Monoclinic ZnTiAs2S8 from first principles

The starting structure is that of CrPS4 (C2), with P replaced by As and Cr replaced by equal parts of Zn and Ti in one ordered arrangement.

We optimised the atoms and lattice with plane-wave r2SCAN+D3(BJ) in VASP, keeping the symmetry. We then ran the hybrid HSE06 (VASP) on the result. For comparison we relaxed it with rev-vdW-DF2 (VASP).

Computing times, on virtual CPUs of a shared Intel Xeon server
Method | k-points | One run
r2SCAN+D3(BJ) (VASP) | 4×4×4 | not given
r2SCAN+D3(BJ) (GPAW) | 4×4×4 | 9.7 min on 8 CPUs
rev-vdW-DF2 (VASP) | 4×4×4 | not given
r2SCAN (VASP) | 4×4×4 | not given
HSE06 (VASP) | 2×2×2 | not given
One run is the wall time to compute the 12-atom cell from scratch, at fixed geometry with those k-points, plus any analysis of its bands, orbitals and charges, which differs between methods.

The formation energy's elemental references include the S8 molecule.

Property | r2SCAN+D3(BJ) | HSE06 | rev-vdW-DF2
Band gap (eV) | 0.59 | 1.23 | 0.28
Formation energy (eV/atom) | −0.533 | n/a | −0.467
Volume per atom (Å³) | 22.33 | n/a | 22.33
Harmonic-mean hole mass (m_e) | 1.01 | n/a | n/a

In r2SCAN+D3(BJ) the gap is nearly direct; the valence edge is mainly S p; the conduction edge is mainly Ti d and S p.

At 0 K, the machine-learned potential MACE-MPA-0+D3(BJ) finds no imaginary vibration at the zone centre.

data_ZnTiAs2S8
_symmetry_space_group_name_H-M 'C2'
_symmetry_Int_Tables_number 5
_cell_length_a 10.931
_cell_length_b 8.038
_cell_length_c 6.1
_cell_angle_alpha 90
_cell_angle_beta 90.85
_cell_angle_gamma 90
loop_
_atom_site_label
_atom_site_fract_x
_atom_site_fract_y
_atom_site_fract_z
S1 0.1342 0.1985 0.8295
S2 0.4026 0.2596 0.215
S3 0.1178 0.4611 0.2933
S4 0.1352 0.0172 0.3123
Ti1 0 0.9986 0
Zn1 0 0.5449 0
As1 0.2016 0.245 0.1577

Ti has 6 S at 2.40 to 2.57 Å; Zn has 4 S at 2.29 to 2.42 Å; As has 4 S at 2.14 to 2.22 Å.